Relaxed structures: NbWO4

Films of NbWO4 with (100) faces were cut to different thicknesses. Each has the bulk's composition, and bare surfaces. The in-plane lattice was held at the bulk's, and all atoms relaxed.

NbWO4 (P-421m), relaxed in PBEsol (GPAW):
{"group": "P-42_1m", "cell": {"a": 4.921, "c": 5.621}, "sites": [["Nb", "2c", 0, 0.5, 0.641], ["O", "4e", 0.2064, 0.7064, 0.3688], ["O", "4e", 0.2211, 0.7211, 0.884], ["W", "2c", 0, 0.5, 0.1102]]}

The (100) surface of NbWO4 (P-421m), 4.9 Å film, relaxed in PBEsol (GPAW):
12
Lattice="4.9212 0 0 0 5.6212 0 0 0 17.6471" pbc="T T F"
O 2.495 3.619 6.258
O 3.549 0.639 6.682
Nb 2.734 2.183 7.554
W 2.762 4.834 7.653
O 1.618 0.681 8.533
O 1.605 3.511 8.685
O 4.066 2.111 8.962
O 4.078 4.94 9.114
W 0.302 0.788 9.994
Nb 0.273 3.438 10.093
O 1.089 4.982 10.965
O 0.034 2.002 11.389

The (100) surface of NbWO4 (P-421m), 7.4 Å film, relaxed in PBEsol (GPAW):
18
Lattice="4.9212 0 0 0 5.6212 0 0 0 20.1125" pbc="T T F"
O 2.389 3.486 6.269
O 3.275 0.68 6.673
W 2.475 4.83 7.557
Nb 2.543 2.166 7.722
O 1.351 0.657 8.532
O 1.279 3.549 8.548
O 3.729 4.965 9.005
O 3.894 2.099 9.079
W 0 0.588 10.056
Nb 0 3.692 10.056
O 1.027 2.099 11.033
O 1.192 4.965 11.108
O 3.57 0.657 11.581
O 3.643 3.549 11.564
Nb 2.378 2.166 12.39
W 2.447 4.83 12.555
O 1.647 0.68 13.439
O 2.532 3.486 13.844

The (100) surface of NbWO4 (P-421m), 9.9 Å film, relaxed in PBEsol (GPAW):
24
Lattice="4.9212 0 0 0 5.6212 0 0 0 22.5779" pbc="T T F"
O 2.573 3.43 6.28
O 3.354 0.618 6.674
W 2.596 4.769 7.589
Nb 2.665 2.122 7.734
O 1.473 0.601 8.49
O 1.394 3.497 8.556
O 4.038 2.063 9.049
O 3.865 4.89 8.986
W 0.136 0.546 10.015
Nb 0.097 3.636 10.142
O 1.154 2.036 11.019
O 1.261 4.957 11.133
O 3.722 0.664 11.445
O 3.614 3.585 11.559
Nb 2.558 1.985 12.436
W 2.597 5.075 12.563
O 1.577 3.559 13.528
O 1.404 0.731 13.592
O 3.854 2.124 14.022
O 3.933 5.02 14.088
Nb 0.204 3.499 14.844
W 0.136 0.852 14.988
O 0.894 5.003 15.904
O 0.113 2.191 16.298
